Relaxed structures: Y3ZrAs4

In Y3ZrAs4, one As atom in 16 (next to 4 Y and 2 Zr) was replaced by Zn or Ge. All runs used one cell of 32 atoms, in which the atoms and the lattice relaxed.

Y3ZrAs4 (Cmmm), relaxed in r2SCAN:
{"group": "Cmmm", "cell": {"a": 8.106, "b": 11.422, "c": 4.036}, "sites": [["As", "4h", 0.2397, 0.5, 0.5], ["As", "4i", 0, 0.2557, 0], ["Y", "2a", 0, 0, 0], ["Y", "4f", 0.25, 0.25, 0.5], ["Zr", "2b", 0, 0.5, 0]]}

Zn substituting for As (next to 4 Y and 2 Zr) in Y3ZrAs4 (Cmmm), 1 in 16, relaxed in r2SCAN:
{"group": "Imm2", "cell": {"a": 11.433, "b": 16.167, "c": 8.087}, "sites": [["As", "2a", 0, 0, 0.2614], ["As", "2a", 0, 0, 0.7391], ["As", "2b", 0, 0.5, 0.7389], ["As", "4d", 0, 0.2502, 0.2594], ["As", "4d", 0, 0.2504, 0.7402], ["As", "8e", 0.2437, 0.1252, 0.4994], ["As", "8e", 0.2449, 0.375, 0.5], ["Y", "4c", 0.2467, 0, 0.7495], ["Y", "4c", 0.2493, 0.5, 0.7498], ["Y", "4d", 0, 0.1253, 0.0021], ["Y", "4d", 0, 0.3733, 0.9965], ["Y", "8e", 0.2492, 0.2502, 0.2496], ["Zn", "2b", 0, 0.5, 0.2681], ["Zr", "4d", 0, 0.127, 0.4987], ["Zr", "4d", 0, 0.3731, 0.5022]]}

Zn substituting for As (next to 4 Y and 2 Zr) in Y3ZrAs4 (Cmmm), 1 in 16, relaxed in PBEsol:
{"group": "Imm2", "cell": {"a": 11.29, "b": 15.966, "c": 7.995}, "sites": [["As", "2a", 0, 0, 0.2616], ["As", "2b", 0, 0.5, 0.2608], ["As", "2b", 0, 0.5, 0.7388], ["As", "4d", 0, 0.2495, 0.7412], ["As", "4d", 0, 0.2502, 0.2588], ["As", "8e", 0.2442, 0.3749, 0.5006], ["As", "8e", 0.2445, 0.1248, 0.5003], ["Y", "4c", 0.2454, 0.5, 0.2512], ["Y", "4c", 0.2492, 0, 0.2504], ["Y", "4d", 0, 0.1272, 0.0053], ["Y", "4d", 0, 0.3749, 0.9974], ["Y", "8e", 0.249, 0.2497, 0.7504], ["Zn", "2a", 0, 0, 0.7316], ["Zr", "4d", 0, 0.129, 0.4946], ["Zr", "4d", 0, 0.3733, 0.502]]}

Zn substituting for As (next to 4 Y and 2 Zr) in Y3ZrAs4 (Cmmm), 1 in 16, relaxed in HSE06:
{"group": "Imm2", "cell": {"a": 11.405, "b": 16.132, "c": 8.063}, "sites": [["As", "2a", 0, 0, 0.2615], ["As", "2b", 0, 0.5, 0.2617], ["As", "2b", 0, 0.5, 0.7378], ["As", "4d", 0, 0.2497, 0.7405], ["As", "4d", 0, 0.2502, 0.2596], ["As", "8e", 0.2434, 0.3748, 0.5008], ["As", "8e", 0.2447, 0.1249, 0.5], ["Y", "4c", 0.2453, 0.5, 0.2508], ["Y", "4c", 0.2493, 0, 0.2503], ["Y", "4d", 0, 0.1274, 0.0051], ["Y", "4d", 0, 0.3747, 0.9973], ["Y", "8e", 0.2491, 0.2498, 0.7505], ["Zn", "2a", 0, 0, 0.731], ["Zr", "4d", 0, 0.1282, 0.4958], ["Zr", "4d", 0, 0.3724, 0.5019]]}

Ge substituting for As (next to 4 Y and 2 Zr) in Y3ZrAs4 (Cmmm), 1 in 16, relaxed in r2SCAN:
{"group": "Imm2", "cell": {"a": 11.437, "b": 16.148, "c": 8.112}, "sites": [["As", "2a", 0, 0, 0.2608], ["As", "2a", 0, 0, 0.7397], ["As", "2b", 0, 0.5, 0.7394], ["As", "4d", 0, 0.2501, 0.7395], ["As", "4d", 0, 0.2501, 0.2605], ["As", "8e", 0.2436, 0.1252, 0.4997], ["As", "8e", 0.2449, 0.375, 0.5005], ["Ge", "2b", 0, 0.5, 0.2611], ["Y", "4c", 0.2499, 0, 0.2503], ["Y", "4c", 0.2499, 0, 0.7501], ["Y", "4d", 0, 0.1252, 0.0006], ["Y", "4d", 0, 0.3754, 0.0009], ["Y", "8e", 0.2499, 0.25, 0.75], ["Zr", "4d", 0, 0.1258, 0.5007], ["Zr", "4d", 0, 0.3775, 0.4966]]}

Ge substituting for As (next to 4 Y and 2 Zr) in Y3ZrAs4 (Cmmm), 1 in 16, relaxed in PBEsol:
{"group": "Imm2", "cell": {"a": 11.296, "b": 15.943, "c": 8.015}, "sites": [["As", "2a", 0, 0, 0.2605], ["As", "2a", 0, 0, 0.74], ["As", "2b", 0, 0.5, 0.7398], ["As", "4d", 0, 0.2502, 0.7396], ["As", "4d", 0, 0.2502, 0.2602], ["As", "8e", 0.2439, 0.1251, 0.4998], ["As", "8e", 0.2449, 0.375, 0.5004], ["Ge", "2b", 0, 0.5, 0.2608], ["Y", "4c", 0.2495, 0, 0.75], ["Y", "4c", 0.25, 0, 0.2503], ["Y", "4d", 0, 0.1253, 0.0007], ["Y", "4d", 0, 0.3751, 0], ["Y", "8e", 0.25, 0.25, 0.25], ["Zr", "4d", 0, 0.1257, 0.5003], ["Zr", "4d", 0, 0.3768, 0.498]]}

Ge substituting for As (next to 4 Y and 2 Zr) in Y3ZrAs4 (Cmmm), 1 in 16, relaxed in HSE06:
{"group": "Imm2", "cell": {"a": 11.404, "b": 16.094, "c": 8.092}, "sites": [["As", "2a", 0, 0, 0.2609], ["As", "2b", 0, 0.5, 0.2607], ["As", "2b", 0, 0.5, 0.7388], ["As", "4d", 0, 0.2499, 0.7391], ["As", "4d", 0, 0.2499, 0.261], ["As", "8e", 0.2434, 0.3748, 0.5003], ["As", "8e", 0.2447, 0.125, 0.4995], ["Ge", "2a", 0, 0, 0.7388], ["Y", "4c", 0.2497, 0.5, 0.2499], ["Y", "4c", 0.2498, 0.5, 0.7497], ["Y", "4d", 0, 0.1246, 0.9993], ["Y", "4d", 0, 0.3747, 0.9994], ["Y", "8e", 0.2499, 0.25, 0.25], ["Zr", "4d", 0, 0.1225, 0.5032], ["Zr", "4d", 0, 0.3741, 0.4993]]}
